Orthorhombic Ta5MoPt10 from first principles

This crystal was modelled from V3Pt5 (P4/mmm) by replacing V by Mo, then relaxing it anew from a structure of space group Cmmm, then replacing 83.3% of the Mo by Ta in an ordered pattern.

How was it computed?
r2SCAN: meta-GGA DFT, gave the structure
HSE06: hybrid DFT, relaxed for itself
PBEsol: plane-wave DFT, relaxed for itself

Computing times, on virtual CPUs of a shared AMD EPYC server
Method | k-points | One run
r2SCAN | 6×6×6 | 81 s on 2 CPUs
PBEsol | 6×6×6 | 82 s on 1 CPU
r2SCAN+rVV10+SOC | 6×6×6 | 83 s on 6 CPUs
HSE06 | 6×6×6 | 65 s on 16 CPUs
One run is the wall time to compute the 16-atom cell from scratch, at fixed geometry with those k-points, plus any analysis of its bands, orbitals and charges, which differs between methods.

HSE06 tends to make a metal's bands too wide and its moments too large, so a GGA is often nearer to measurement. The density of states is a broadened average over interpolated bands, and can be 20% or more from the value at the Fermi level itself.

What does the calculation predict?
Formation energy (eV/atom): r2SCAN gives −0.622, HSE06 gives −0.707, PBEsol gives −0.606
Volume per atom (Å³): r2SCAN gives 15.79, HSE06 gives 15.68, PBEsol gives 15.55
Bulk modulus (GPa): PBEsol gives 280
Density of states within 0.4 eV of E_F (states/eV per atom): r2SCAN gives 0.57, HSE06 gives 0.43, PBEsol gives 0.60
Shear modulus (GPa): PBEsol gives 118
Debye temperature from elasticity (K): PBEsol gives 327

It has no band gap in r2SCAN, and the states at the Fermi level are mainly Pt d and Ta d. It has none in HSE06 either. The force field EAM has no result, as it relaxes the crystal to another structure.

What is known of its stability?
At 0 K, PBEsol finds no imaginary vibration at the zone centre. Its r2SCAN energy of mixing from Mo3Pt5 and Ta3Pt5 in the Cmmm structure is −60 meV/atom.

Where are the atoms?
The crystal is orthorhombic, Immm (No. 71), with a = 7.863 Å, b = 7.925 Å, c = 8.109 Å. Its sites are Ta 2a (0, 0, 0), 8n (0.258, 0.251, 0); Mo 2b (1/2, 0, 0); Pt 2d (0, 1/2, 0), 2c (0, 0, 1/2), 8l (0, 0.253, 0.245), 8m (0.250, 0, 0.243).